Relaxed structures: Mg2Zn6Sn4SO15

A second S atom was put on O sites at different distances from the first, in S-doped MgZn3Sn2O8. All runs used one cell of 28 atoms, in which the atoms and the lattice relaxed.

Mg2Zn6Sn4SO15 (Cm), relaxed in HSE06:
{"group": "Cm", "cell": {"a": 10.689, "b": 6.263, "c": 10.796, "beta": 111.17}, "sites": [["Mg", "2a", 0.0041, 0.5, 0.4796], ["Mg", "2a", 0.4961, 0.5, 0.0015], ["O", "2a", 0.131, 0, 0.8867], ["O", "2a", 0.1327, 0.5, 0.3785], ["O", "2a", 0.1339, 0.5, 0.8947], ["O", "2a", 0.1351, 0, 0.38], ["O", "2a", 0.3639, 0, 0.1147], ["O", "2a", 0.3658, 0.5, 0.6081], ["O", "2a", 0.3661, 0.5, 0.117], ["O", "4b", 0.1285, 0.2317, 0.1143], ["O", "4b", 0.1338, 0.2693, 0.6072], ["O", "4b", 0.3624, 0.2748, 0.8908], ["O", "4b", 0.3649, 0.2322, 0.3762], ["S", "2a", 0.3995, 0, 0.6439], ["Sn", "4b", 0.2469, 0.2508, 0.0031], ["Sn", "4b", 0.2508, 0.2536, 0.4937], ["Zn", "2a", 0.07, 0.5, 0.1778], ["Zn", "2a", 0.0732, 0, 0.674], ["Zn", "2a", 0.2448, 0, 0.2475], ["Zn", "2a", 0.2455, 0.5, 0.7448], ["Zn", "2a", 0.4286, 0.5, 0.317], ["Zn", "2a", 0.435, 0, 0.8637]]}

Mg2Zn6Sn4SO15 (Cm), relaxed in PBEsol:
{"group": "Cm", "cell": {"a": 10.687, "b": 6.273, "c": 10.756, "beta": 111.35}, "sites": [["Mg", "2a", 0.0038, 0.5, 0.4784], ["Mg", "2a", 0.4962, 0.5, 0.001], ["O", "2a", 0.1291, 0, 0.885], ["O", "2a", 0.1321, 0.5, 0.3771], ["O", "2a", 0.1325, 0.5, 0.8924], ["O", "2a", 0.1334, 0, 0.378], ["O", "2a", 0.3656, 0, 0.1168], ["O", "2a", 0.3674, 0.5, 0.6113], ["O", "2a", 0.3682, 0.5, 0.1181], ["O", "4b", 0.1278, 0.2315, 0.1152], ["O", "4b", 0.1327, 0.2694, 0.6084], ["O", "4b", 0.3627, 0.2749, 0.8892], ["O", "4b", 0.3654, 0.2321, 0.3749], ["S", "2a", 0.402, 0, 0.6458], ["Sn", "4b", 0.2471, 0.2508, 0.0032], ["Sn", "4b", 0.2513, 0.253, 0.4944], ["Zn", "2a", 0.0707, 0.5, 0.1768], ["Zn", "2a", 0.074, 0, 0.6744], ["Zn", "2a", 0.2442, 0, 0.2476], ["Zn", "2a", 0.2447, 0.5, 0.7446], ["Zn", "2a", 0.4281, 0.5, 0.3178], ["Zn", "2a", 0.4339, 0, 0.8642]]}

Mg2Zn6Sn4SO15 (Cm), relaxed in r2SCAN:
{"group": "Cm", "cell": {"a": 10.682, "b": 6.27, "c": 10.761, "beta": 111.24}, "sites": [["Mg", "2a", 0.0038, 0.5, 0.4794], ["Mg", "2a", 0.4963, 0.5, 0.0012], ["O", "2a", 0.13, 0, 0.8858], ["O", "2a", 0.132, 0.5, 0.3777], ["O", "2a", 0.1336, 0.5, 0.8937], ["O", "2a", 0.1342, 0, 0.3788], ["O", "2a", 0.3648, 0, 0.1158], ["O", "2a", 0.3665, 0.5, 0.6094], ["O", "2a", 0.3674, 0.5, 0.1176], ["O", "4b", 0.1281, 0.2316, 0.1149], ["O", "4b", 0.1331, 0.2694, 0.6077], ["O", "4b", 0.3629, 0.2748, 0.89], ["O", "4b", 0.3652, 0.2321, 0.3753], ["S", "2a", 0.4, 0, 0.6451], ["Sn", "4b", 0.2472, 0.2508, 0.0032], ["Sn", "4b", 0.2508, 0.2535, 0.4938], ["Zn", "2a", 0.0702, 0.5, 0.1773], ["Zn", "2a", 0.0734, 0, 0.6745], ["Zn", "2a", 0.2446, 0, 0.2474], ["Zn", "2a", 0.2451, 0.5, 0.7448], ["Zn", "2a", 0.4287, 0.5, 0.3175], ["Zn", "2a", 0.4351, 0, 0.8643]]}

Mg2Zn6Sn4SO15 (Cm), relaxed in r2SCAN+rVV10+SOC:
{"group": "Cm", "cell": {"a": 10.646, "b": 6.256, "c": 10.722, "beta": 111.28}, "sites": [["Mg", "2a", 0.0036, 0.5, 0.4791], ["Mg", "2a", 0.4963, 0.5, 0.0009], ["O", "2a", 0.1296, 0, 0.8855], ["O", "2a", 0.1319, 0.5, 0.3775], ["O", "2a", 0.1336, 0.5, 0.8931], ["O", "2a", 0.134, 0, 0.3783], ["O", "2a", 0.3651, 0, 0.1162], ["O", "2a", 0.3667, 0.5, 0.6101], ["O", "2a", 0.3679, 0.5, 0.1178], ["O", "4b", 0.1277, 0.2318, 0.1148], ["O", "4b", 0.1326, 0.2692, 0.6077], ["O", "4b", 0.3629, 0.2749, 0.8896], ["O", "4b", 0.3653, 0.2322, 0.375], ["S", "2a", 0.4005, 0, 0.6456], ["Sn", "4b", 0.2473, 0.2508, 0.0032], ["Sn", "4b", 0.2509, 0.2533, 0.4939], ["Zn", "2a", 0.0702, 0.5, 0.1775], ["Zn", "2a", 0.0735, 0, 0.6749], ["Zn", "2a", 0.2444, 0, 0.2473], ["Zn", "2a", 0.2448, 0.5, 0.7447], ["Zn", "2a", 0.429, 0.5, 0.3178], ["Zn", "2a", 0.4355, 0, 0.8652]]}

MgZn3Sn2SO7 (Cm), close pair, relaxed in HSE06:
{"group": "Cm", "cell": {"a": 10.834, "b": 6.338, "c": 11.031, "beta": 109.04}, "sites": [["Mg", "2a", 0.0013, 0.5, 0.5187], ["Mg", "2a", 0.4885, 0.5, 0.9902], ["O", "2a", 0.123, 0.5, 0.8742], ["O", "2a", 0.126, 0, 0.8768], ["O", "2a", 0.148, 0, 0.3956], ["O", "2a", 0.3461, 0.5, 0.0821], ["O", "2a", 0.3695, 0.5, 0.6238], ["O", "2a", 0.3696, 0, 0.6217], ["O", "4b", 0.1245, 0.2208, 0.0987], ["O", "4b", 0.1371, 0.2653, 0.621], ["O", "4b", 0.3592, 0.2675, 0.8719], ["O", "4b", 0.381, 0.2331, 0.4075], ["S", "2a", 0.1234, 0.5, 0.3661], ["S", "2a", 0.3772, 0, 0.1327], ["Sn", "4b", 0.2381, 0.2538, 0.982], ["Sn", "4b", 0.2608, 0.2465, 0.5145], ["Zn", "2a", 0.0739, 0, 0.6852], ["Zn", "2a", 0.0949, 0.5, 0.1489], ["Zn", "2a", 0.2277, 0, 0.2478], ["Zn", "2a", 0.2531, 0.5, 0.7482], ["Zn", "2a", 0.4233, 0, 0.8193], ["Zn", "2a", 0.4531, 0.5, 0.3771]]}

MgZn3Sn2SO7 (Cm), close pair, relaxed in PBEsol:
{"group": "Cm", "cell": {"a": 10.835, "b": 6.333, "c": 10.962, "beta": 109.84}, "sites": [["Mg", "2a", 0.0005, 0.5, 0.4801], ["Mg", "2a", 0.0082, 0, 0.0066], ["O", "2a", 0.13, 0, 0.376], ["O", "2a", 0.1306, 0.5, 0.3774], ["O", "2a", 0.1489, 0, 0.9104], ["O", "2a", 0.3585, 0.5, 0.607], ["O", "2a", 0.3758, 0.5, 0.1242], ["O", "2a", 0.3772, 0, 0.1262], ["O", "4b", 0.1249, 0.2697, 0.5993], ["O", "4b", 0.1381, 0.2311, 0.1274], ["O", "4b", 0.3653, 0.2336, 0.3776], ["O", "4b", 0.3712, 0.2806, 0.8969], ["S", "2a", 0.1166, 0.5, 0.8664], ["S", "2a", 0.383, 0, 0.6368], ["Sn", "4b", 0.2431, 0.2533, 0.4872], ["Sn", "4b", 0.2598, 0.2467, 0.0166], ["Zn", "2a", 0.0553, 0, 0.6343], ["Zn", "2a", 0.0769, 0.5, 0.1787], ["Zn", "2a", 0.2461, 0, 0.2515], ["Zn", "2a", 0.2608, 0.5, 0.7462], ["Zn", "2a", 0.3998, 0, 0.8514], ["Zn", "2a", 0.4271, 0.5, 0.3167]]}

MgZn3Sn2SO7 (Cm), close pair, relaxed in r2SCAN:
{"group": "Cm", "cell": {"a": 10.828, "b": 6.34, "c": 10.972, "beta": 109.38}, "sites": [["Mg", "2a", 0.0099, 0, 0.0079], ["Mg", "2a", 0.4992, 0, 0.481], ["O", "2a", 0.1299, 0.5, 0.3777], ["O", "2a", 0.1301, 0, 0.3759], ["O", "2a", 0.1518, 0, 0.9133], ["O", "2a", 0.355, 0.5, 0.6054], ["O", "2a", 0.375, 0.5, 0.1237], ["O", "2a", 0.3771, 0, 0.126], ["O", "4b", 0.1218, 0.2684, 0.5962], ["O", "4b", 0.1394, 0.2315, 0.1277], ["O", "4b", 0.364, 0.2341, 0.378], ["O", "4b", 0.374, 0.2799, 0.8991], ["S", "2a", 0.1199, 0.5, 0.8672], ["S", "2a", 0.3785, 0, 0.6351], ["Sn", "4b", 0.2407, 0.2537, 0.486], ["Sn", "4b", 0.2613, 0.2464, 0.0172], ["Zn", "2a", 0.052, 0, 0.6313], ["Zn", "2a", 0.0767, 0.5, 0.1795], ["Zn", "2a", 0.2467, 0, 0.2515], ["Zn", "2a", 0.2658, 0.5, 0.7485], ["Zn", "2a", 0.4028, 0, 0.8512], ["Zn", "2a", 0.4271, 0.5, 0.3161]]}

MgZn3Sn2SO7 (Cm), middle pair, relaxed in HSE06:
{"group": "Cm", "cell": {"a": 10.799, "b": 6.306, "c": 11.106, "beta": 112.29}, "sites": [["Mg", "2a", 0.0112, 0.5, 0.4796], ["Mg", "2a", 0.4889, 0.5, 0.0205], ["O", "2a", 0.1262, 0.5, 0.9095], ["O", "2a", 0.1356, 0.5, 0.376], ["O", "2a", 0.1391, 0, 0.3824], ["O", "2a", 0.3609, 0, 0.1175], ["O", "2a", 0.3644, 0.5, 0.124], ["O", "2a", 0.3736, 0.5, 0.5907], ["O", "4b", 0.1295, 0.2296, 0.123], ["O", "4b", 0.1437, 0.2768, 0.6011], ["O", "4b", 0.3562, 0.2769, 0.8989], ["O", "4b", 0.3706, 0.2296, 0.3771], ["S", "2a", 0.0951, 0, 0.8549], ["S", "2a", 0.4049, 0, 0.6451], ["Sn", "4b", 0.2429, 0.2548, 0.0102], ["Sn", "4b", 0.257, 0.2548, 0.4897], ["Zn", "2a", 0.0691, 0.5, 0.1798], ["Zn", "2a", 0.0757, 0, 0.6375], ["Zn", "2a", 0.25, 0, 0.25], ["Zn", "2a", 0.2503, 0.5, 0.7499], ["Zn", "2a", 0.4243, 0, 0.8626], ["Zn", "2a", 0.4309, 0.5, 0.3202]]}

MgZn3Sn2SO7 (Cm), middle pair, relaxed in r2SCAN:
{"group": "Cm", "cell": {"a": 10.796, "b": 6.312, "c": 11.066, "beta": 112.31}, "sites": [["Mg", "2a", 0.0106, 0.5, 0.4794], ["Mg", "2a", 0.4894, 0.5, 0.0206], ["O", "2a", 0.1264, 0.5, 0.9082], ["O", "2a", 0.1345, 0.5, 0.3751], ["O", "2a", 0.1379, 0, 0.3811], ["O", "2a", 0.3621, 0, 0.1189], ["O", "2a", 0.3655, 0.5, 0.1249], ["O", "2a", 0.3737, 0.5, 0.5916], ["O", "4b", 0.1292, 0.2296, 0.1236], ["O", "4b", 0.1427, 0.277, 0.6016], ["O", "4b", 0.3573, 0.2769, 0.8984], ["O", "4b", 0.3708, 0.2296, 0.3764], ["S", "2a", 0.0948, 0, 0.8537], ["S", "2a", 0.4052, 0, 0.6463], ["Sn", "4b", 0.2434, 0.2547, 0.0103], ["Sn", "4b", 0.2566, 0.2547, 0.4897], ["Zn", "2a", 0.0691, 0.5, 0.1791], ["Zn", "2a", 0.0754, 0, 0.6371], ["Zn", "2a", 0.2497, 0.5, 0.7501], ["Zn", "2a", 0.25, 0, 0.25], ["Zn", "2a", 0.4246, 0, 0.8629], ["Zn", "2a", 0.431, 0.5, 0.3209]]}

MgZn3Sn2SO7 (P1), far pair, relaxed in HSE06:
28
Lattice="-1.9178 -3.1787 -5.0531 -1.9212 3.1731 -5.0482 8.971 -3.1846 -5.0554" pbc="T T T"
O 5.275 -3.186 -11.522
O 2.392 -1.699 -11.411
Mg 1.791 -3.153 -10.043
Zn 5.207 -2.811 -9.515
Zn 0.023 -0.004 -9.369
S 6.079 -4.799 -8.959
O 3.365 -3.096 -8.758
O 6.364 -1.435 -8.779
O 0.924 -1.696 -8.746
O -2.056 -0.066 -8.746
O 3.363 -0.014 -8.708
Sn 2.66 -4.714 -7.582
Sn 7.991 -1.652 -7.558
Sn -2.843 1.548 -7.593
Sn 2.582 -1.59 -7.542
Zn 5.276 -0.095 -7.509
O -1.191 -1.836 -6.467
O 1.854 -3.171 -6.414
O 7.226 -3.236 -6.415
O 4.336 -1.487 -6.4
O -1.224 1.602 -6.419
S 1.563 0.036 -6.093
Zn 5.264 -3.188 -5.776
Zn -0.668 -0.127 -5.644
Mg -1.742 3.014 -5.139
O 2.88 -1.444 -3.698
O -0.166 -0.024 -3.647
Zn 1.795 0.015 -2.685

MgZn3Sn2SO7 (P1), far pair, relaxed in PBEsol:
28
Lattice="-1.9176 -3.1841 -5.0465 -1.9241 3.1781 -5.0402 8.9257 -3.1953 -5.0287" pbc="T T T"
O 5.213 -3.193 -11.474
O 2.38 -1.704 -11.376
Mg 1.778 -3.166 -10.024
Zn 5.184 -2.821 -9.476
Zn 0.002 -0.008 -9.338
S 6.022 -4.811 -8.94
O 6.307 -1.428 -8.754
O 3.347 -3.103 -8.739
O 0.89 -1.703 -8.739
O -2.049 -0.069 -8.748
O 3.35 -0.019 -8.7
Sn 2.634 -4.728 -7.557
Sn -2.85 1.553 -7.587
Sn 7.943 -1.658 -7.521
Sn 2.552 -1.593 -7.516
Zn 5.237 -0.095 -7.492
O -1.177 -1.842 -6.452
O 1.803 -3.182 -6.382
O 7.181 -3.247 -6.365
O 4.321 -1.494 -6.368
O -1.211 1.602 -6.415
S 1.534 0.035 -6.054
Zn 5.23 -3.2 -5.754
Zn -0.686 -0.128 -5.642
Mg -1.736 3.019 -5.133
O 2.845 -1.453 -3.697
O -0.161 -0.017 -3.657
Zn 1.786 0.006 -2.675

MgZn3Sn2SO7 (P1), far pair, relaxed in r2SCAN:
28
Lattice="-1.9161 -3.183 -5.0496 -1.9195 3.1745 -5.0429 8.9389 -3.189 -5.0427" pbc="T T T"
O 5.241 -3.189 -11.5
O 2.386 -1.707 -11.391
Mg 1.778 -3.163 -10.033
Zn 5.184 -2.811 -9.502
Zn 0.01 -0.009 -9.354
S 6.04 -4.796 -8.945
O 3.35 -3.102 -8.751
O 6.329 -1.433 -8.767
O 0.905 -1.704 -8.742
O -2.05 -0.067 -8.749
O 3.355 -0.021 -8.704
Sn 2.645 -4.724 -7.572
Sn -2.84 1.55 -7.588
Sn 7.961 -1.653 -7.541
Sn 2.565 -1.595 -7.531
Zn 5.253 -0.095 -7.501
O -1.18 -1.838 -6.457
O 1.828 -3.18 -6.399
O 7.2 -3.242 -6.388
O 4.327 -1.493 -6.384
O -1.213 1.605 -6.412
S 1.543 0.032 -6.078
Zn 5.244 -3.196 -5.762
Zn -0.675 -0.127 -5.638
Mg -1.743 3.02 -5.134
O 2.86 -1.45 -3.699
O -0.162 -0.02 -3.649
Zn 1.792 0.007 -2.671

MgZn3Sn2SO7 (P1), far pair, relaxed in r2SCAN+rVV10+SOC:
28
Lattice="-1.9085 -3.1763 -5.0319 -1.9125 3.166 -5.0239 8.9023 -3.1832 -5.0241" pbc="T T T"
O 5.217 -3.18 -11.46
O 2.381 -1.709 -11.345
Mg 1.77 -3.163 -9.996
Zn 5.155 -2.792 -9.472
Zn 0.006 -0.015 -9.318
S 6.01 -4.777 -8.922
O 3.337 -3.099 -8.718
O 0.897 -1.706 -8.713
O 6.301 -1.425 -8.737
O -2.039 -0.066 -8.722
O 3.348 -0.029 -8.673
Sn -2.83 1.549 -7.566
Sn 2.637 -4.719 -7.544
Sn 2.551 -1.596 -7.5
Sn 7.93 -1.649 -7.512
Zn 5.231 -0.096 -7.475
O 1.81 -3.18 -6.374
O 7.172 -3.237 -6.36
O -1.17 -1.833 -6.433
O 4.312 -1.495 -6.356
O -1.201 1.605 -6.393
S 1.532 0.029 -6.051
Zn 5.224 -3.191 -5.737
Zn -0.683 -0.124 -5.613
Mg -1.735 3.016 -5.116
O 2.848 -1.456 -3.69
O -0.159 -0.015 -3.639
Zn 1.789 -0.003 -2.652
